Relaxed structures: B3N2P

In B3N2P, one P atom in 4 was replaced by Si, S or Ge. All runs used one cell of 24 atoms, in which the atoms and the lattice relaxed.

Si substituting for P in B3N2P (P3m1), 1 in 4, relaxed in r2SCAN (VASP):
{"group": "P3m1", "cell": {"a": 5.518, "c": 7.026}, "sites": [["B", "1a", 0, 0, 0.3728], ["B", "1b", "1/3", "2/3", 0.6608], ["B", "1c", "2/3", "1/3", 0.9606], ["B", "3d", 0.1679, 0.3358, 0.9543], ["B", "3d", 0.3347, 0.1674, 0.664], ["B", "3d", 0.5006, 0.0013, 0.3688], ["N", "1b", "1/3", "2/3", 0.4383], ["N", "1c", "2/3", "1/3", 0.7384], ["N", "3d", 0.1676, 0.3353, 0.7335], ["N", "3d", 0.3363, 0.1682, 0.4426], ["P", "3d", 0.0008, 0.5004, 0.0823], ["Si", "1a", 0, 0, 0.0926]]}

Si substituting for P in B3N2P (P3m1), 1 in 4, relaxed in PBEsol (VASP):
{"group": "P3m1", "cell": {"a": 5.467, "c": 7.062}, "sites": [["B", "1a", 0, 0, 0.3754], ["B", "1b", "1/3", "2/3", 0.6603], ["B", "1c", "2/3", "1/3", 0.9571], ["B", "3d", 0.1684, 0.3367, 0.9504], ["B", "3d", 0.3349, 0.1675, 0.6641], ["B", "3d", 0.5006, 0.0012, 0.3707], ["N", "1b", "1/3", "2/3", 0.4385], ["N", "1c", "2/3", "1/3", 0.7375], ["N", "3d", 0.1676, 0.3353, 0.7323], ["N", "3d", 0.3361, 0.168, 0.4432], ["P", "3d", 0.5001, 0.0001, 0.0846], ["Si", "1a", 0, 0, 0.0953]]}

S substituting for P in B3N2P (P3m1), 1 in 4, relaxed in r2SCAN (VASP):
{"group": "P3m1", "cell": {"a": 5.525, "c": 6.977}, "sites": [["B", "1a", 0, 0, 0.3821], ["B", "1b", "1/3", "2/3", 0.664], ["B", "1c", "2/3", "1/3", 0.9599], ["B", "3d", 0.0019, 0.501, 0.366], ["B", "3d", 0.1682, 0.3364, 0.9591], ["B", "3d", 0.3337, 0.1669, 0.6637], ["N", "1b", "1/3", "2/3", 0.4403], ["N", "1c", "2/3", "1/3", 0.7341], ["N", "3d", 0.1664, 0.3328, 0.736], ["N", "3d", 0.3304, 0.1652, 0.439], ["P", "3d", 0.5012, 0.0023, 0.0842], ["S", "1a", 0, 0, 0.0757]]}

S substituting for P in B3N2P (P3m1), 1 in 4, relaxed in PBEsol (VASP):
{"group": "P3m1", "cell": {"a": 5.5, "c": 6.974}, "sites": [["B", "1a", 0, 0, 0.3816], ["B", "1b", "1/3", "2/3", 0.6644], ["B", "1c", "2/3", "1/3", 0.9577], ["B", "3d", 0.0015, 0.5007, 0.3675], ["B", "3d", 0.1681, 0.3362, 0.9576], ["B", "3d", 0.3336, 0.1668, 0.6639], ["N", "1b", "1/3", "2/3", 0.4403], ["N", "1c", "2/3", "1/3", 0.7335], ["N", "3d", 0.1664, 0.3328, 0.7354], ["N", "3d", 0.3309, 0.1654, 0.4388], ["P", "3d", 0.5012, 0.0025, 0.0855], ["S", "1a", 0, 0, 0.0763]]}

Ge substituting for P in B3N2P (P3m1), 1 in 4, relaxed in r2SCAN (VASP):
{"group": "P3m1", "cell": {"a": 5.538, "c": 7.042}, "sites": [["B", "1a", 0, 0, 0.3773], ["B", "1b", "1/3", "2/3", 0.6599], ["B", "1c", "2/3", "1/3", 0.9607], ["B", "3d", 0.1704, 0.3408, 0.953], ["B", "3d", 0.3355, 0.1677, 0.6641], ["B", "3d", 0.5005, 0.0011, 0.3684], ["Ge", "1a", 0, 0, 0.0965], ["N", "1b", "1/3", "2/3", 0.438], ["N", "1c", "2/3", "1/3", 0.7386], ["N", "3d", 0.1677, 0.3354, 0.7332], ["N", "3d", 0.3364, 0.1682, 0.4433], ["P", "3d", 0.0009, 0.5005, 0.081]]}

Ge substituting for P in B3N2P (P3m1), 1 in 4, relaxed in PBEsol (VASP):
{"group": "P3m1", "cell": {"a": 5.49, "c": 7.072}, "sites": [["B", "1a", 0, 0, 0.3797], ["B", "1b", "1/3", "2/3", 0.6596], ["B", "1c", "2/3", "1/3", 0.9576], ["B", "3d", 0.171, 0.342, 0.9494], ["B", "3d", 0.3354, 0.1677, 0.6642], ["B", "3d", 0.5006, 0.0013, 0.3701], ["Ge", "1a", 0, 0, 0.0989], ["N", "1b", "1/3", "2/3", 0.4383], ["N", "1c", "2/3", "1/3", 0.7377], ["N", "3d", 0.1676, 0.3351, 0.732], ["N", "3d", 0.3361, 0.1681, 0.4437], ["P", "3d", 0.0003, 0.5002, 0.0833]]}
